Computed properties of Ta2NbVN4 (P4mm)

The starting structure is that of NbN (Fm-3m), with 1/2 of the Nb replaced by Ta and 1/4 of the Nb replaced by V in one ordered arrangement.

The geometry is from r2SCAN (our DFT code, 500 eV cutoff) under symmetry constraints. Values from the hybrid HSE06 (our DFT code), PBEsol (our DFT code) and the machine-learned potential PET-OMat-S follow a separate relaxation.

Computing times, on virtual CPUs of a shared AMD EPYC server
Method | k-points | One run
r2SCAN (our DFT code) | 13×13×5 | 82 s on 1 CPU
r2SCAN (VASP) | 13×13×5 | not given
PBEsol (our DFT code) | 13×13×5 | 48 s on 1 CPU
OFR2 (VASP) | 13×13×5 | not given
r2SCAN+D3(BJ)-ATM (our DFT code) | 13×13×5 | 31 s on 1 CPU
HSE06 (our DFT code) | 11×11×4 | 60 s on 4 CPUs
PET-OMat-S | n/a | under 1 s on 1 CPU
PBEsol+DMFT (w2dynamics) | 16×16×6 | not given
One run is the wall time to compute the 8-atom cell from scratch, at fixed geometry with those k-points, plus any analysis of its bands, orbitals and charges, which differs between methods. DMFT's k-points and times are for primitive cells, which can have fewer atoms, and one run covers its bands and all the iterations of its loop.

The properties listed below are for a state without spin. A further run found that under PBEsol a magnetic state lies lower, so the missing moment comes from the set-up and isn't that functional's prediction. Bulk Ta2NbVN4 was computed without spin, since parallel spins gain little or nothing in it. At its relaxed geometry under PBEsol, an antiparallel start keeps its moments and ends about 20 meV per magnetic atom lower, so the moment, gap and stability given are not the ground state's. HSE06 tends to make a metal's bands too wide and its moments too large, so a GGA is often nearer to measurement. The density of states is a broadened average over interpolated bands, and can be 20% or more from the value at the Fermi level itself.

The crystal is tetragonal (P4mm). Its primitive cell in fractional coordinates:
a, b, c = 3.027, 3.027, 8.949 Å; α, β, γ = 90°, 90°, 90°
N 0 0 0.9792
N 0.5 0.5 0.2699
N 0 0 0.4877
N 0.5 0.5 0.7603
V 0.5 0.5 0.5141
Nb 0 0 0.2449
Ta 0 0 0.7228
Ta 0.5 0.5 0.0211

At 0 K, PBEsol finds no imaginary vibration at the zone centre, though PET-OMat-S finds it unstable, with imaginary vibration in a supercell of 32 atoms (down to 118i cm⁻¹).

Formation energy (eV/atom): r2SCAN gives −1.102, HSE06 gives −1.028, PBEsol gives −1.128, PET-OMat-S gives −1.005
Volume per atom (Å³): r2SCAN gives 10.25, HSE06 gives 10.13, PBEsol gives 10.07, PET-OMat-S gives 10.44
Bulk modulus (GPa): PET-OMat-S gives 301
Density of states at E_F (states/eV per atom): r2SCAN gives 0.56, HSE06 gives 0.42, PBEsol gives 0.56
Highest phonon at Γ (cm⁻¹): PBEsol gives 655, PET-OMat-S gives 601

It has no band gap in r2SCAN, and the states at the Fermi level are mainly V d and Ta d. It has none in HSE06 either. The hybrid HISS in our DFT code has no result, as its electronic state failed the program's own checks. Dynamical mean-field theory (PBEsol+DMFT in w2dynamics; U = 3.1 eV and J = 0.48 eV on Nb d; U = 5.8 eV and J = 0.64 eV on V d; a static U of 6 eV on N p) describes the paramagnet at 600 K. Such results depend on U and J, and some true Mott insulators stay metals. The paramagnet is a metal whose quasiparticles are damped, so its mass enhancement is rough. It has a mass enhancement of 1.7 and unscreened d moments of up to 1.0 μB.